Orthorhombic CoCuAl2 from first principles

The starting structure is that of NiIn (P6/mmm), with Ni replaced by equal parts of Co and Cu and In replaced by Al in one ordered arrangement.

How was it computed?
The DFT code relaxed the cell in LDA, with the DFT code's soft PAW datasets, plane waves to 420 eV, Gaussian smearing of 0.1 eV. That geometry also served for r2SCAN. A copy was also relaxed with the machine-learned potential MACE-MPA-0.

Computing times, on virtual CPUs of a shared Intel Xeon (Granite Rapids) server
Method | k-points | One run
LDA | 8×8×4 | 77 s on 2 CPUs
r2SCAN | 8×8×4 | 95 s on 1 CPU
MACE-MPA-0 | n/a | under 1 s on 1 CPU
One run is the wall time to compute the 12-atom cell from scratch, at fixed geometry with those k-points, plus any analysis of its bands, orbitals and charges, which differs between methods.

The density of states is a broadened average over interpolated bands, and can be 20% or more from the value at the Fermi level itself. The orbitals' densities at the program's own Fermi level add up to more than the LDA density of states. Two such values in three are over 10% too low, and some by half. The properties listed below are for a state with no moment on Co.

Where are the atoms?
The crystal is orthorhombic (Cmmm). Its primitive cell in POSCAR format:
CoCuAl2
1.0
2.458 -4.1944 0
2.458 4.1944 0
0 0 7.9433
Al Co Cu
6 3 3
Direct
0.6682 0.3318 0.2548
0.3318 0.6682 0.2548
0 0 0
0.6682 0.3318 0.7452
0.3318 0.6682 0.7452
0 0 0.5
0.5 0.5 0
0 0.5 0.5
0.5 0 0.5
0 0.5 0
0.5 0 0
0.5 0.5 0.5

What does the calculation predict?
Formation energy (eV/atom): LDA gives −0.308, MACE-MPA-0 gives −0.235
Volume per atom (Å³): LDA gives 13.65, MACE-MPA-0 gives 14.57
Bulk modulus (GPa): LDA gives 145, MACE-MPA-0 gives 115
Density of states within 0.4 eV of E_F (states/eV per atom): LDA gives 0.61, r2SCAN gives 0.56
Shear modulus (GPa): LDA gives 78, MACE-MPA-0 gives 57

It has no band gap in LDA. The force field EAM disagrees on the shear modulus, giving 15 GPa.

What is known of its stability?
At 0 K, LDA finds it unstable, with imaginary vibration at the zone centre (down to 61i cm⁻¹).